Monoclinic AgBO2 from first principles

The starting structure is a calculated one from the Open Quantum Materials Database.

How was it computed?
Our DFT code relaxed the cell in r2SCAN, with our DFT code's soft PAW datasets, plane waves to 500 eV, Gaussian smearing of 0.02 eV. That geometry also served for G0W0@r2SCAN (VASP).

Computing times, on virtual CPUs of a shared AMD EPYC server
Method | k-points | One run
r2SCAN (our DFT code) | 7×7×6 | 90 s on 1 CPU
MGGAC (VASP) | 7×7×6 | not given
mBJ (VASP) | 7×7×6 | not given
M11 (VASP) | 4×4×3 | not given
HSE06 (our DFT code) | 4×4×3 | 38 s on 1 CPU
G0W0@r2SCAN (VASP) | 5×5×3 | not given
evGW0@r2SCAN (VASP) | 4×4×3 | not given
RPA@r2SCAN (VASP) | n/a | not given
G0W0+BSE (VASP) | 6×6×6 | not given
One run is the wall time to compute the 8-atom cell from scratch, at fixed geometry with those k-points, plus any analysis of its bands, orbitals and charges, which differs between methods. The time of a method with +BSE in its name includes its semilocal bands and screening, but not the run whose gap it borrows. The RPA's time for a cell covers about twenty starts of its program, on the primitive cell and several k-meshes, which count as one run.

The G0W0@r2SCAN gap is rough, as its basis and k-mesh aren't fully converged.

Where are the atoms?
The crystal is monoclinic (Cc). Its primitive cell in POSCAR format:
AgBO2
1.0
2.1388 -6.1492 0.0227
2.1388 6.1492 0.0227
-0.7891 0 4.3413
B O Ag
2 4 2
Direct
0.8 0.899 0.3919
0.899 0.8 0.8919
0.8735 0.9467 0.7098
0.9467 0.8735 0.2098
0.5893 0.8792 0.2719
0.8792 0.5893 0.7719
0.7545 0.2353 0.0028
0.2353 0.7545 0.5028

What does the calculation predict?
Band gap (eV): r2SCAN gives 1.68, G0W0@r2SCAN gives 3.24
Formation energy (eV/atom): r2SCAN gives −1.623
Volume per atom (Å³): r2SCAN gives 14.30
Mean static permittivity: r2SCAN gives 5.8

In r2SCAN the gap is indirect; the valence edge is mainly Ag d and O p; the conduction edge is mainly Ag s and Ag d. The self-consistent evGW0@r2SCAN in the program VASP gives a band gap of 3.52 eV. M11 typically makes a semiconductor's gap 4.2 eV too wide. The hybrid M11 in the program VASP disagrees on the band gap, giving 8.43 eV. The machine-learned potential MACE-MPA-0 disagrees on the volume per atom, giving 16.61 Å³. r2SCAN+D3(BJ) in our DFT code has no result, as it relaxes the parent to another structure. Excitons were added by the Bethe-Salpeter equation (G0W0+BSE, in VASP), on r2SCAN bands moved rigidly to the gap of G0W0@r2SCAN. In tests, such excitons' binding energies lay 10 to 90% above those of published calculations. The ions are held still. In a polar crystal their screening weakens the real binding, at times severalfold if it is well under 1 eV. The equation's k-mesh and limited bands can put its refractive index 5% off, or 10% near the absorption edge. Too narrow a borrowed gap puts the excitons too low by as much, and an index too high. In G0W0+BSE, the lowest direct exciton's binding energy is 0.62 eV and the mean refractive index at 589 nm is 1.91. The binding energy counts from the smallest direct gap, and that exciton is dark or weak. The cohesive energies that follow leave out zero-point motion and spin-orbit coupling. Auxiliary-field quantum Monte Carlo (AFQMC, in our DFT code with VASP) gives a cohesive energy of 5.21 ± 0.09 eV/atom at the r2SCAN geometry, while PBEsol gives 5.62, r2SCAN gives 5.28, Hartree-Fock gives 3.52 and the RPA on Hartree-Fock's orbitals gives 4.86.

What is known of its stability?
At 0 K, r2SCAN finds no imaginary vibration at the zone centre. The RPA's numerical error is about 5 meV per atom in a crystal with a clear gap and 15 in one without, or at times three times that, so it doesn't resolve smaller differences. In RPA@r2SCAN (VASP), at the r2SCAN geometry, this crystal's formation energy from the elements is −1.622 eV/atom.